Relaxed structures: LiCaGaN2

In LiCaGaN2, one N atom in 16 (site 2 of 2) was replaced by P or As. All runs used one cell of 40 atoms, in which the atoms and the lattice relaxed.

P substituting for N (site 2 of 2) in LiCaGaN2 (P21/c), 1 in 16, relaxed in HSE06:
40
Lattice="-5.8271 -0.0111 -5.974 5.8391 -0.0308 -5.9716 5.8449 -7.027 -0.0233" pbc="T T T"
Li 0.774 -0.742 -11.423
Ca 2.781 -2.63 -10.437
Li 5.134 -4.143 -9.585
N 1.404 -4.465 -9.492
N 1.288 -0.814 -9.45
Ga -0.7 -1.064 -9.441
Ga 6.526 -6.071 -8.71
N 4.558 -6.329 -8.581
Li 0.764 -2.847 -8.396
N -1.372 -2.554 -8.359
N 4.479 -2.569 -8.367
Ca 3.103 -4.442 -7.526
Ca 2.817 -1.059 -7.518
Ca -3.076 -0.922 -7.433
Li 4.998 -6.428 -6.57
N 1.428 -6.057 -6.613
P 7.261 -6.157 -6.513
N 1.287 -2.766 -6.406
N 7.099 -2.701 -6.356
Ga -0.711 -2.532 -6.44
Ga 5.117 -2.505 -6.438
Ga 0.744 -4.517 -5.589
N -1.247 -4.282 -5.595
N 4.513 -4.215 -5.511
Ga 6.498 -4.36 -5.376
N -1.402 -1.028 -5.354
N 4.461 -0.995 -5.372
Li 0.779 -0.994 -5.302
Ca 3.081 -6.134 -4.549
Ca 9.004 -6.129 -4.472
Ca 2.804 -2.647 -4.472
N 1.391 -4.488 -3.681
Li 5.05 -4.271 -3.483
Ga -0.712 -0.976 -3.437
N 1.27 -0.812 -3.34
N 4.59 -6.25 -2.626
Ga 6.582 -6.049 -2.544
Li 0.777 -2.776 -2.419
Ca 3.139 -4.355 -1.582
Li 5.03 -6.317 -0.595

P substituting for N (site 2 of 2) in LiCaGaN2 (P21/c), 1 in 16, relaxed in PBEsol:
40
Lattice="-5.8048 -0.0089 -5.9603 5.8136 -0.0287 -5.9549 5.821 -6.9908 -0.0194" pbc="T T T"
Li 0.773 -0.748 -11.403
Ca 2.781 -2.62 -10.409
N 1.413 -4.432 -9.456
Li 5.094 -4.16 -9.54
Ga -0.709 -1.048 -9.425
N 1.293 -0.822 -9.424
Ga 6.511 -6.043 -8.669
N 4.529 -6.272 -8.556
Li 0.767 -2.801 -8.387
N 4.448 -2.567 -8.358
Ca 3.066 -4.407 -7.504
Ca 2.822 -1.045 -7.497
Ca -3.048 -0.907 -7.414
N 1.435 -6.035 -6.58
Li 4.965 -6.33 -6.53
P 7.239 -6.134 -6.484
N 1.294 -2.743 -6.391
Ga -0.718 -2.521 -6.432
Ga 5.089 -2.501 -6.431
N 7.084 -2.677 -6.342
Ga 0.747 -4.49 -5.562
N -1.256 -4.272 -5.579
N 4.486 -4.215 -5.501
Ga 6.485 -4.335 -5.355
N -1.411 -1.008 -5.353
N 4.426 -0.983 -5.369
Li 0.775 -1.001 -5.296
Ca 3.054 -6.109 -4.533
Ca 2.802 -2.637 -4.46
Ca 8.949 -6.104 -4.448
N 1.402 -4.455 -3.655
Li 5.025 -4.264 -3.467
Ga -0.717 -0.968 -3.437
N 1.278 -0.815 -3.334
N 4.558 -6.209 -2.612
Ga 6.561 -6.022 -2.523
Li 0.781 -2.752 -2.427
N 4.423 -2.536 -2.39
Ca 3.106 -4.323 -1.576
Li 4.996 -6.261 -0.579

P substituting for N (site 2 of 2) in LiCaGaN2 (P21/c), 1 in 16, relaxed in r2SCAN:
40
Lattice="-5.8302 -0.0099 -5.9781 5.8412 -0.0288 -5.9746 5.8469 -7.0233 -0.0209" pbc="T T T"
Li 0.773 -0.751 -11.435
Ca 2.792 -2.632 -10.442
Li 5.129 -4.168 -9.576
N 1.407 -4.459 -9.493
Ga -0.704 -1.054 -9.45
N 1.291 -0.818 -9.455
Ga 6.534 -6.071 -8.704
N 4.558 -6.312 -8.586
Li 0.764 -2.824 -8.409
N -1.374 -2.551 -8.37
N 4.479 -2.571 -8.378
Ca 3.086 -4.43 -7.528
Ca 2.832 -1.05 -7.519
Ca -3.066 -0.916 -7.436
Li 4.992 -6.383 -6.56
N 1.428 -6.056 -6.608
P 7.263 -6.151 -6.514
N 1.291 -2.762 -6.41
N 7.107 -2.694 -6.361
Ga -0.714 -2.533 -6.446
Ga 5.117 -2.511 -6.445
Ga 0.745 -4.511 -5.584
N -1.252 -4.283 -5.596
N 4.514 -4.224 -5.517
Ga 6.508 -4.356 -5.379
N -1.406 -1.021 -5.364
N 4.459 -0.993 -5.38
Li 0.774 -0.997 -5.311
Ca 3.07 -6.137 -4.548
Ca 8.995 -6.129 -4.467
Ca 2.811 -2.646 -4.473
N 1.395 -4.484 -3.674
Li 5.056 -4.279 -3.483
Ga -0.715 -0.973 -3.443
N 1.275 -0.814 -3.344
N 4.588 -6.245 -2.623
Ga 6.586 -6.049 -2.539
Li 0.776 -2.766 -2.428
Ca 3.13 -4.346 -1.585
Li 5.032 -6.299 -0.586

P substituting for N (site 2 of 2) in LiCaGaN2 (P21/c), 1 in 16, relaxed in r2SCAN+D4:
40
Lattice="-5.8118 -0.0093 -5.9588 5.8199 -0.0276 -5.9526 5.8268 -6.9958 -0.0185" pbc="T T T"
Li 0.77 -0.747 -11.4
Ca 2.784 -2.622 -10.405
N 1.401 -4.438 -9.455
Li 5.106 -4.155 -9.536
Ga -0.704 -1.048 -9.421
N 1.288 -0.816 -9.424
Ga 6.51 -6.046 -8.667
N 4.537 -6.282 -8.551
Li 0.762 -2.807 -8.383
N 4.462 -2.565 -8.352
N -1.373 -2.542 -8.346
Ca 3.071 -4.411 -7.5
Ca 2.825 -1.044 -7.494
Ca -3.054 -0.91 -7.41
N 1.423 -6.036 -6.58
Li 4.97 -6.348 -6.53
P 7.236 -6.131 -6.485
N 1.288 -2.749 -6.39
Ga -0.714 -2.523 -6.428
Ga 5.099 -2.501 -6.426
N 7.086 -2.683 -6.341
Ga 0.741 -4.492 -5.56
N -1.253 -4.268 -5.574
N 4.495 -4.21 -5.496
Ga 6.484 -4.338 -5.355
N 4.442 -0.985 -5.365
N -1.404 -1.013 -5.349
Li 0.772 -0.998 -5.295
Ca 3.057 -6.112 -4.531
Ca 2.802 -2.633 -4.456
Ca 8.96 -6.104 -4.447
N 1.391 -4.461 -3.656
Li 5.035 -4.262 -3.465
Ga -0.713 -0.969 -3.435
N 1.274 -0.813 -3.335
N 4.568 -6.219 -2.609
Ga 6.562 -6.026 -2.524
Li 0.776 -2.755 -2.425
Ca 3.111 -4.327 -1.579
Li 5.01 -6.27 -0.578

As substituting for N (site 2 of 2) in LiCaGaN2 (P21/c), 1 in 16, relaxed in HSE06:
40
Lattice="-5.8433 -0.0158 -5.9978 5.8522 -0.0381 -5.9923 5.8611 -7.0537 -0.0288" pbc="T T T"
Li 0.771 -0.748 -11.466
Ca 2.777 -2.642 -10.481
Li 5.166 -4.119 -9.647
N 1.406 -4.48 -9.521
Ga -0.701 -1.089 -9.475
N 1.287 -0.823 -9.498
Ga 6.528 -6.1 -8.785
N 4.565 -6.382 -8.614
Li 0.757 -2.884 -8.419
N -1.374 -2.572 -8.386
N 4.493 -2.583 -8.395
Ca 3.126 -4.472 -7.558
Ca 2.812 -1.099 -7.566
Ca -3.098 -0.936 -7.467
N 1.437 -6.082 -6.652
Li 4.991 -6.513 -6.616
As 7.28 -6.203 -6.525
Ga -0.715 -2.546 -6.462
Ga 5.124 -2.506 -6.458
N 1.287 -2.784 -6.434
N 7.108 -2.702 -6.37
Ga 0.75 -4.541 -5.631
N -1.244 -4.3 -5.624
N 4.515 -4.21 -5.52
Ga 6.499 -4.348 -5.375
N -1.411 -1.047 -5.367
N 4.476 -1.001 -5.384
Li 0.779 -1.044 -5.294
Ca 3.092 -6.157 -4.572
Ca 9.063 -6.144 -4.482
Ca 2.813 -2.662 -4.496
N 1.389 -4.507 -3.719
Li 5.058 -4.295 -3.491
Ga -0.716 -0.976 -3.444
N 1.265 -0.824 -3.339
N 4.61 -6.272 -2.65
Ga 6.606 -6.072 -2.564
Li 0.779 -2.781 -2.415
Ca 3.167 -4.368 -1.596
Li 5.038 -6.353 -0.615

As substituting for N (site 2 of 2) in LiCaGaN2 (P21/c), 1 in 16, relaxed in PBEsol:
40
Lattice="-5.8212 -0.0122 -5.9833 5.8269 -0.0354 -5.9747 5.8379 -7.0139 -0.0237" pbc="T T T"
Li 0.771 -0.754 -11.446
Ca 2.78 -2.63 -10.452
Li 5.123 -4.144 -9.594
N 1.416 -4.444 -9.482
Ga -0.71 -1.07 -9.46
N 1.292 -0.832 -9.471
Ga 6.515 -6.068 -8.741
N 4.539 -6.315 -8.588
Li 0.761 -2.828 -8.411
N 4.463 -2.58 -8.385
Ca 3.082 -4.429 -7.535
Ca 2.823 -1.081 -7.545
Ca -3.066 -0.917 -7.445
Li 4.956 -6.384 -6.566
N 1.444 -6.057 -6.616
As 7.261 -6.18 -6.493
Ga -0.722 -2.532 -6.455
Ga 5.098 -2.504 -6.452
N 1.295 -2.759 -6.419
N 7.095 -2.678 -6.357
Ga 0.753 -4.51 -5.601
N -1.253 -4.287 -5.608
N 4.489 -4.215 -5.513
Ga 6.488 -4.32 -5.352
N -1.42 -1.024 -5.366
N 4.441 -0.989 -5.381
Li 0.774 -1.052 -5.288
Ca 3.064 -6.13 -4.553
Ca 9.005 -6.117 -4.454
Ca 2.812 -2.651 -4.482
N 1.402 -4.471 -3.691
Li 5.033 -4.287 -3.473
Ga -0.721 -0.967 -3.445
N 1.275 -0.826 -3.332
N 4.578 -6.229 -2.633
Ga 6.585 -6.043 -2.54
Li 0.783 -2.757 -2.426
N 4.437 -2.548 -2.395
Ca 3.13 -4.332 -1.588
Li 5.003 -6.29 -0.596

As substituting for N (site 2 of 2) in LiCaGaN2 (P21/c), 1 in 16, relaxed in r2SCAN:
40
Lattice="-5.8459 -0.0136 -6.0011 5.8539 -0.0353 -5.9947 5.8629 -7.0476 -0.0256" pbc="T T T"
Li 0.77 -0.757 -11.478
Ca 2.79 -2.643 -10.485
Li 5.158 -4.149 -9.632
N 1.409 -4.472 -9.519
Ga -0.705 -1.077 -9.485
N 1.29 -0.827 -9.503
Ga 6.536 -6.097 -8.777
N 4.566 -6.358 -8.617
Li 0.758 -2.854 -8.433
N -1.376 -2.567 -8.398
N 4.494 -2.585 -8.406
Ca 3.104 -4.455 -7.558
Ca 2.831 -1.087 -7.566
Ca -3.084 -0.927 -7.468
Li 4.986 -6.447 -6.599
N 1.437 -6.079 -6.644
As 7.285 -6.197 -6.524
Ga -0.718 -2.545 -6.469
Ga 5.125 -2.513 -6.466
N 1.292 -2.779 -6.437
N 7.116 -2.695 -6.376
Ga 0.751 -4.532 -5.623
N -1.249 -4.299 -5.625
N 4.516 -4.223 -5.528
Ga 6.51 -4.342 -5.376
N -1.414 -1.038 -5.377
N 4.473 -1 -5.393
Li 0.774 -1.045 -5.305
Ca 3.081 -6.158 -4.569
Ca 9.049 -6.144 -4.475
Ca 2.819 -2.66 -4.495
N 1.395 -4.501 -3.71
Li 5.064 -4.302 -3.489
Ga -0.718 -0.973 -3.45
N 1.271 -0.825 -3.343
N 4.608 -6.265 -2.645
Ga 6.609 -6.072 -2.555
Li 0.778 -2.77 -2.426
Ca 3.154 -4.356 -1.598
Li 5.039 -6.329 -0.603

As substituting for N (site 2 of 2) in LiCaGaN2 (P21/c), 1 in 16, relaxed in r2SCAN+D4:
40
Lattice="-5.8275 -0.0127 -5.981 5.833 -0.0338 -5.9722 5.8429 -7.0192 -0.0229" pbc="T T T"
Li 0.768 -0.753 -11.442
Ca 2.784 -2.633 -10.447
Li 5.134 -4.137 -9.59
N 1.404 -4.45 -9.48
Ga -0.705 -1.07 -9.455
N 1.288 -0.825 -9.471
Ga 6.513 -6.071 -8.739
N 4.545 -6.326 -8.581
Li 0.757 -2.835 -8.407
N -1.375 -2.557 -8.373
N 4.477 -2.578 -8.38
Ca 3.087 -4.434 -7.53
Ca 2.825 -1.08 -7.54
Ca -3.07 -0.921 -7.441
Li 4.963 -6.406 -6.567
N 1.432 -6.058 -6.614
As 7.257 -6.176 -6.494
Ga -0.717 -2.534 -6.451
N 1.289 -2.765 -6.416
N 7.096 -2.684 -6.356
Ga 5.108 -2.504 -6.446
Ga 0.746 -4.513 -5.598
N -1.25 -4.283 -5.602
N 4.497 -4.209 -5.506
Ga 6.487 -4.324 -5.351
N -1.412 -1.029 -5.362
N 4.457 -0.991 -5.378
Li 0.772 -1.046 -5.288
Ca 3.067 -6.133 -4.551
Ca 9.014 -6.118 -4.454
Ca 2.811 -2.647 -4.478
N 1.391 -4.477 -3.69
Li 5.043 -4.285 -3.47
Ga -0.716 -0.969 -3.442
N 1.271 -0.824 -3.334
N 4.588 -6.238 -2.63
Ga 6.585 -6.048 -2.539
Li 0.778 -2.759 -2.424
Ca 3.135 -4.336 -1.591
Li 5.017 -6.299 -0.594
